Orthorhombic Sc4BC from first principles

This crystal was modelled from Sc2C (Fd-3m) by making a 1 + 1 superlattice of C and B (001) planes.

Method
Structure relaxed by r2SCAN in the program VASP. Also run on that structure: MGGAC (VASP). Relaxed separately: PBEsol (VASP) and the machine-learned potential PET-MAD-S 1.6.

Computing times, on virtual CPUs of a shared Intel Xeon server
Method | k-points | One run
r2SCAN (VASP) | 7×7×7 | 4.8 min on 16 CPUs
PBEsol (VASP) | 7×7×7 | 3.4 min on 8 CPUs
MGGAC (VASP) | 7×7×7 | 6.1 min on 8 CPUs
PET-MAD-S 1.6 | n/a | under 1 s on 1 CPU
One run is the wall time to compute the 12-atom cell from scratch, at fixed geometry with those k-points, plus any analysis of its bands, orbitals and charges, which differs between methods.

The formation energy's elemental references include diamond-cubic C. MGGAC is a meta-GGA whose exchange comes from a model hole and depends on the kinetic energy density alone. The density of states is a broadened average over interpolated bands, and can be 20% or more from the value at the Fermi level itself.

Structure
{"space_group": "Imma (No. 74)", "abc_angstrom": [6.754, 6.819, 9.911], "angles": [90, 90, 90], "sites": [["B", "4c", 0.25, 0.25, 0.25], ["C", "4b", 0, 0, 0.5], ["Sc", "8i", 0.2718, 0.25, 0.0091], ["Sc", "8h", 0, 0.0037, 0.2676]]}

Properties
Property | r2SCAN | PBEsol | PET-MAD-S 1.6 | MGGAC
Formation energy (eV/atom) | −0.353 | −0.254 | −0.359 | n/a
Volume per atom (Å³) | 19.02 | 18.32 | 18.97 | n/a
Bulk modulus (GPa) | n/a | n/a | 55 | n/a
Density of states within 0.4 eV of E_F (states/eV per atom) | 0.84 | 0.99 | n/a | 0.71

It has no band gap in r2SCAN, and the states at the Fermi level are mainly Sc d. r2SCAN in the program GPAW has no result, as it didn't converge within the allowed steps.

Stability
At 0 K, PET-MAD-S 1.6 finds no imaginary vibration at the zone centre.